Relaxed structures: Ag2Te2Se

Films of Ag2Te2Se with (100) faces were cut to different thicknesses. Each has the bulk's composition, and bare surfaces. Indices refer to the conventional cell of the ordered crystal (C2/m). The in-plane lattice was held at the bulk's, and all atoms relaxed.

The (100) surface of Ag2Te2Se (C2/m), 3.5 Å film, relaxed in PBEsol (our DFT code):
5
Lattice="8.9268 0 0 0 4.0857 0 0 0 16.108" pbc="T T F"
Te 6.032 0 6.867
Ag 8.508 0 7.71
Se 0.98 2.043 8.054
Ag 2.378 0 8.398
Te 4.854 0 9.241

The (100) surface of Ag2Te2Se (C2/m), 3.5 Å film, relaxed in r2SCAN (GPAW):
5
Lattice="9.0565 0 0 0 4.1537 0 0 0 16.108" pbc="T T F"
Te 6.122 0 6.877
Ag 8.628 0 7.72
Se 0.994 2.077 8.054
Ag 2.417 0 8.388
Te 4.923 0 9.23

The (100) surface of Ag2Te2Se (C2/m), 6.9 Å film, relaxed in PBEsol (our DFT code):
10
Lattice="8.9268 0 0 0 4.0857 0 0 0 19.5628" pbc="T T F"
Ag 2.186 0 7.163
Te 7.157 0 7.558
Se 1.051 2.043 8.17
Te 4.614 0 8.375
Ag 8.726 0 9.772
Ag 3.14 2.043 9.791
Te 7.252 2.043 11.187
Se 1.888 0 11.393
Te 4.709 2.043 12.005
Ag 0.753 2.043 12.4

The (100) surface of Ag2Te2Se (C2/m), 6.9 Å film, relaxed in r2SCAN (GPAW):
10
Lattice="9.0565 0 0 0 4.1537 0 0 0 19.5628" pbc="T T F"
Ag 2.192 0 7.074
Te 7.143 0 7.525
Se 1.159 2.077 8.17
Te 4.639 0 8.363
Ag 8.833 0 9.681
Ag 3.206 2.077 9.881
Te 7.399 2.077 11.2
Se 1.823 0 11.393
Te 4.895 2.077 12.038
Ag 0.79 2.077 12.489

The (100) surface of Ag2Te2Se (C2/m), 10.4 Å film, relaxed in PBEsol (our DFT code):
15
Lattice="8.9268 0 0 0 4.0857 0 0 0 23.0176" pbc="T T F"
Se 0.604 2.043 7.477
Ag 2.082 0 7.687
Te 6.643 0 7.651
Te 4.417 0 9.063
Ag 8.639 0 9.546
Ag 1.874 2.043 9.754
Te 7.742 2.043 11.371
Se 1.96 0 11.509
Te 5.104 2.043 11.646
Ag 2.045 2.043 13.264
Ag 4.207 0 13.471
Te 8.429 0 13.954
Ag 1.837 0 15.331
Te 6.203 0 15.367
Se 3.316 2.043 15.541

The (100) surface of Ag2Te2Se (C2/m), 10.4 Å film, relaxed in r2SCAN (GPAW):
15
Lattice="9.0565 0 0 0 4.1537 0 0 0 23.0176" pbc="T T F"
Se 0.76 2.077 7.398
Ag 2.213 0 7.595
Te 6.805 0 7.619
Te 4.57 0 8.966
Ag 8.801 0 9.547
Ag 1.891 2.077 9.746
Te 7.819 2.077 11.401
Se 1.988 0 11.509
Te 5.214 2.077 11.616
Ag 2.085 2.077 13.272
Ag 4.232 0 13.47
Te 8.462 0 14.051
Ag 1.763 0 15.423
Te 6.228 0 15.398
Se 3.217 2.077 15.62
